Relaxed structures: Cu2NiSn

In Cu2NiSn, every Sn atom was replaced by Al, Sb, Pb or Bi. Each began in the structure of Cu2NiSn, and the atoms and the lattice relaxed within its symmetry.

Cu2NiSn (Fm-3m), unstable to distortion according to a learned potential, relaxed in PBEsol (GPAW):
{"group": "Fm-3m", "cell": {"a": 5.981}, "sites": [["Cu", "8c", 0.25, 0.25, 0.25], ["Ni", "4b", 0, 0, 0.5], ["Sn", "4a", 0, 0, 0]]}

Cu2NiSn (Fm-3m), unstable to distortion according to a learned potential, relaxed in optB88-vdW (VASP):
{"group": "Fm-3m", "cell": {"a": 6.081}, "sites": [["Cu", "8c", 0.25, 0.25, 0.25], ["Ni", "4b", 0, 0, 0.5], ["Sn", "4a", 0, 0, 0]]}

Cu2NiSn (Fm-3m), unstable to distortion according to a learned potential, relaxed in r2SCAN+rVV10 (our DFT code):
{"group": "Fm-3m", "cell": {"a": 5.975}, "sites": [["Cu", "8c", 0.25, 0.25, 0.25], ["Ni", "4b", 0, 0, 0.5], ["Sn", "4a", 0, 0, 0]]}

Cu2NiAl (Fm-3m), unstable to distortion according to a learned potential, relaxed in optB88-vdW (VASP):
{"group": "Fm-3m", "cell": {"a": 5.784}, "sites": [["Al", "4a", 0, 0, 0], ["Cu", "8c", 0.25, 0.25, 0.25], ["Ni", "4b", 0, 0, 0.5]]}

Cu2NiAl (Fm-3m), unstable to distortion according to a learned potential, relaxed in r2SCAN+rVV10 (our DFT code):
{"group": "Fm-3m", "cell": {"a": 5.701}, "sites": [["Al", "4a", 0, 0, 0], ["Cu", "8c", 0.25, 0.25, 0.25], ["Ni", "4b", 0, 0, 0.5]]}

Cu2NiSb (Fm-3m), unstable to distortion according to a learned potential, relaxed in PBEsol (GPAW):
{"group": "Fm-3m", "cell": {"a": 6.032}, "sites": [["Cu", "8c", 0.25, 0.25, 0.25], ["Ni", "4b", 0, 0, 0.5], ["Sb", "4a", 0, 0, 0]]}

Cu2NiSb (Fm-3m), unstable to distortion according to a learned potential, relaxed in optB88-vdW (VASP):
{"group": "Fm-3m", "cell": {"a": 6.151}, "sites": [["Cu", "8c", 0.25, 0.25, 0.25], ["Ni", "4b", 0, 0, 0.5], ["Sb", "4a", 0, 0, 0]]}

Cu2NiSb (Fm-3m), unstable to distortion according to a learned potential, relaxed in r2SCAN+rVV10 (our DFT code):
{"group": "Fm-3m", "cell": {"a": 6.027}, "sites": [["Cu", "8c", 0.25, 0.25, 0.25], ["Ni", "4b", 0, 0, 0.5], ["Sb", "4a", 0, 0, 0]]}

Cu2NiPb (Fm-3m), unstable to distortion according to a learned potential, relaxed in optB88-vdW (VASP):
{"group": "Fm-3m", "cell": {"a": 6.236}, "sites": [["Cu", "8c", 0.25, 0.25, 0.25], ["Ni", "4b", 0, 0, 0.5], ["Pb", "4a", 0, 0, 0]]}

Cu2NiPb (Fm-3m), unstable to distortion according to a learned potential, relaxed in r2SCAN+rVV10 (our DFT code):
{"group": "Fm-3m", "cell": {"a": 6.105}, "sites": [["Cu", "8c", 0.25, 0.25, 0.25], ["Ni", "4b", 0, 0, 0.5], ["Pb", "4a", 0, 0, 0]]}

Cu2NiBi (Fm-3m), unstable to distortion according to a learned potential, relaxed in optB88-vdW (VASP):
{"group": "Fm-3m", "cell": {"a": 6.32}, "sites": [["Bi", "4a", 0, 0, 0], ["Cu", "8c", 0.25, 0.25, 0.25], ["Ni", "4b", 0, 0, 0.5]]}

Cu2NiBi (Fm-3m), unstable to distortion according to a learned potential, relaxed in r2SCAN+rVV10 (our DFT code):
{"group": "Fm-3m", "cell": {"a": 6.197}, "sites": [["Bi", "4a", 0, 0, 0], ["Cu", "8c", 0.25, 0.25, 0.25], ["Ni", "4b", 0, 0, 0.5]]}

Cu2NiAl (Fm-3m), held on the lattice of Cu2NiSn, spin-polarized, relaxed in PBEsol (GPAW):
{"group": "Fm-3m", "cell": {"a": 5.981}, "sites": [["Al", "4a", 0, 0, 0], ["Cu", "8c", 0.25, 0.25, 0.25], ["Ni", "4b", 0, 0, 0.5]]}

Cu2NiAl (Fm-3m), held on the lattice of Cu2NiSn, spin-polarized, relaxed in optB88-vdW (VASP):
{"group": "Fm-3m", "cell": {"a": 6.081}, "sites": [["Al", "4a", 0, 0, 0], ["Cu", "8c", 0.25, 0.25, 0.25], ["Ni", "4b", 0, 0, 0.5]]}

Cu2NiAl (Fm-3m), held on the lattice of Cu2NiSn, spin-polarized, relaxed in r2SCAN+rVV10 (our DFT code):
{"group": "Fm-3m", "cell": {"a": 5.975}, "sites": [["Al", "4a", 0, 0, 0], ["Cu", "8c", 0.25, 0.25, 0.25], ["Ni", "4b", 0, 0, 0.5]]}
